Relaxed structures: In2Al2P3As

In In2Al2P3As, every As atom was replaced by N or Sb. Each began in the structure of In2Al2P3As, and the atoms and the lattice relaxed within its symmetry.

In2Al2P3As (Pmm2), relaxed in r2SCAN:
{"group": "Pmm2", "cell": {"a": 4.046, "b": 4.059, "c": 11.498}, "sites": [["Al", "1a", 0, 0, 0.007], ["Al", "1d", 0.5, 0.5, 0.2347], ["As", "1c", 0.5, 0, 0.3545], ["In", "1a", 0, 0, 0.497], ["In", "1d", 0.5, 0.5, 0.7618], ["P", "1b", 0, 0.5, 0.1205], ["P", "1b", 0, 0.5, 0.6291], ["P", "1c", 0.5, 0, 0.8954]]}

In2Al2P3As (Pmm2), relaxed in PBEsol:
{"group": "Pmm2", "cell": {"a": 4.038, "b": 4.051, "c": 11.442}, "sites": [["Al", "1a", 0, 0, 0.0068], ["Al", "1d", 0.5, 0.5, 0.2345], ["As", "1c", 0.5, 0, 0.3551], ["In", "1a", 0, 0, 0.4975], ["In", "1d", 0.5, 0.5, 0.7617], ["P", "1b", 0, 0.5, 0.1202], ["P", "1b", 0, 0.5, 0.6293], ["P", "1c", 0.5, 0, 0.8949]]}

In2Al2P3N (Pmm2), relaxed in r2SCAN:
{"group": "Pmm2", "cell": {"a": 3.792, "b": 3.916, "c": 10.751}, "sites": [["Al", "1a", 0, 0, 0.9763], ["Al", "1d", 0.5, 0.5, 0.7248], ["In", "1a", 0, 0, 0.5483], ["In", "1d", 0.5, 0.5, 0.2525], ["N", "1b", 0, 0.5, 0.6536], ["P", "1b", 0, 0.5, 0.1], ["P", "1c", 0.5, 0, 0.3972], ["P", "1c", 0.5, 0, 0.8473]]}

In2Al2P3N (Pmm2), relaxed in PBEsol:
{"group": "Pmm2", "cell": {"a": 3.788, "b": 3.912, "c": 10.676}, "sites": [["Al", "1a", 0, 0, 0.9761], ["Al", "1d", 0.5, 0.5, 0.7233], ["In", "1a", 0, 0, 0.5491], ["In", "1d", 0.5, 0.5, 0.253], ["N", "1b", 0, 0.5, 0.654], ["P", "1b", 0, 0.5, 0.1004], ["P", "1c", 0.5, 0, 0.3977], ["P", "1c", 0.5, 0, 0.8464]]}

In2Al2P3Sb (Pmm2), relaxed in PBEsol:
{"group": "Pmm2", "cell": {"a": 4.111, "b": 4.14, "c": 11.654}, "sites": [["Al", "1a", 0, 0, 0.0015], ["Al", "1d", 0.5, 0.5, 0.22], ["In", "1a", 0, 0, 0.5124], ["In", "1d", 0.5, 0.5, 0.7667], ["P", "1b", 0, 0.5, 0.1096], ["P", "1b", 0, 0.5, 0.6388], ["P", "1c", 0.5, 0, 0.8945], ["Sb", "1c", 0.5, 0, 0.3565]]}

In2Al2P3Sb (Pmm2), held on the lattice of In2Al2P3As, relaxed in r2SCAN:
{"group": "Pmm2", "cell": {"a": 4.046, "b": 4.059, "c": 11.498}, "sites": [["Al", "1a", 0, 0, 0.0017], ["Al", "1d", 0.5, 0.5, 0.2194], ["In", "1a", 0, 0, 0.512], ["In", "1d", 0.5, 0.5, 0.7669], ["P", "1b", 0, 0.5, 0.1098], ["P", "1b", 0, 0.5, 0.639], ["P", "1c", 0.5, 0, 0.8955], ["Sb", "1c", 0.5, 0, 0.3558]]}

In2Al2P3Sb (Pmm2), held on the lattice of In2Al2P3As, relaxed in PBEsol:
{"group": "Pmm2", "cell": {"a": 4.038, "b": 4.051, "c": 11.442}, "sites": [["Al", "1a", 0, 0, 0.0015], ["Al", "1d", 0.5, 0.5, 0.2191], ["In", "1a", 0, 0, 0.5124], ["In", "1d", 0.5, 0.5, 0.7669], ["P", "1b", 0, 0.5, 0.1095], ["P", "1b", 0, 0.5, 0.6391], ["P", "1c", 0.5, 0, 0.8953], ["Sb", "1c", 0.5, 0, 0.3562]]}
